Relaxed structures: ZrSnS4

In ZrSnS4, every Zr atom was replaced by Ti or Hf. Each began in the structure of ZrSnS4, and the atoms and the lattice relaxed within its symmetry.

HfSnS4 (P2/m), relaxed in PBE+D3(BJ):
{"group": "P2/m", "cell": {"a": 5.788, "b": 3.628, "c": 6.376, "beta": 91.57}, "sites": [["Hf", "1a", 0, 0, 0], ["S", "2m", 0.2531, 0, 0.6717], ["S", "2n", 0.2541, 0.5, 0.1639], ["Sn", "1f", 0, 0.5, 0.5]]}

TiSnS4 (P2/m), held on the lattice of ZrSnS4, relaxed in PBE+D3(BJ):
{"group": "P2/m", "cell": {"a": 5.73, "b": 3.644, "c": 6.413, "beta": 91.97}, "sites": [["S", "2m", 0.2463, 0, 0.6867], ["S", "2n", 0.239, 0.5, 0.1557], ["Sn", "1f", 0, 0.5, 0.5], ["Ti", "1a", 0, 0, 0]]}
